Fe4NiGa2 (R-3m)

The starting structure is a calculated one from the Alexandria database (agm006052576).

GPAW relaxed the cell in PBEsol, with GPAW's PBE PAW data sets, plane waves to 600 eV, Gaussian smearing of 0.1 eV. That geometry also served for MS-B86bl (VASP). A copy was also relaxed with the machine-learned potential PET-OMat-S and r2SCAN (VASP).

Computing times, on virtual CPUs of a shared Intel Xeon server
Method | k-points | One run
PBEsol (GPAW) | 10×10×10 | 4.2 min on 8 CPUs
MS-B86bl (VASP) | 10×10×10 | not given
r2SCAN (VASP) | 10×10×10 | not given
PET-OMat-S | n/a | under 1 s on 1 CPU
PBEsol+DMFT (w2dynamics) | 12×12×12 | not given
One run is the wall time to compute the 7-atom cell from scratch, at fixed geometry with those k-points, plus any analysis of its bands, orbitals and charges, which differs between methods. DMFT's k-points and times are for primitive cells, which can have fewer atoms, and one run covers its bands and all the iterations of its loop.

MS-B86bl is a meta-GGA “made simple”, meant for molecules on metals. The density of states is a broadened average over interpolated bands, and can be 20% or more from the value at the Fermi level itself. The spins were started parallel, and another order may lie lower.

Property | PBEsol | PET-OMat-S | MS-B86bl | r2SCAN
Formation energy (eV/atom) | −0.196 | −0.162 | n/a | −0.161
Spin moment per atom (μB) | 1.18 | n/a | 1.29 | 1.43
Volume per atom (Å³) | 11.61 | 12.05 | n/a | 12.00
Bulk modulus (GPa) | n/a | 147 | n/a | n/a
Density of states at E_F (states/eV per atom) | 0.46 | n/a | 0.51 | 0.48

It has no band gap in PBEsol, and the states at the Fermi level are mainly Fe d. Dynamical mean-field theory (PBEsol+DMFT in w2dynamics; U = 6.6 eV and J = 0.82 eV on Fe d; U = 8.5 eV and J = 0.93 eV on Ni d) describes the paramagnet at 600 K. Such results depend on U and J. The paramagnet is a bad metal, in which d electrons of Fe scatter too strongly to form quasiparticles, so it has no mass enhancement. It has unscreened d moments of up to 2.0 μB.

At 0 K, PET-OMat-S finds no imaginary vibration in a supercell of 56 atoms.

The crystal is trigonal (R-3m). Its primitive cell in extended XYZ format, in Å:
7
Lattice="-2.0028 3.4689 0 -2.0028 -3.4689 0 2.0028 -1.1563 5.8479" pbc="T T T"
Fe 0 0 2.487
Fe -2.003 -1.156 3.361
Fe -2.003 1.156 1.742
Fe 0 -2.313 4.106
Ni 0 0 0
Ga 0 0 4.957
Ga -2.003 -1.156 0.891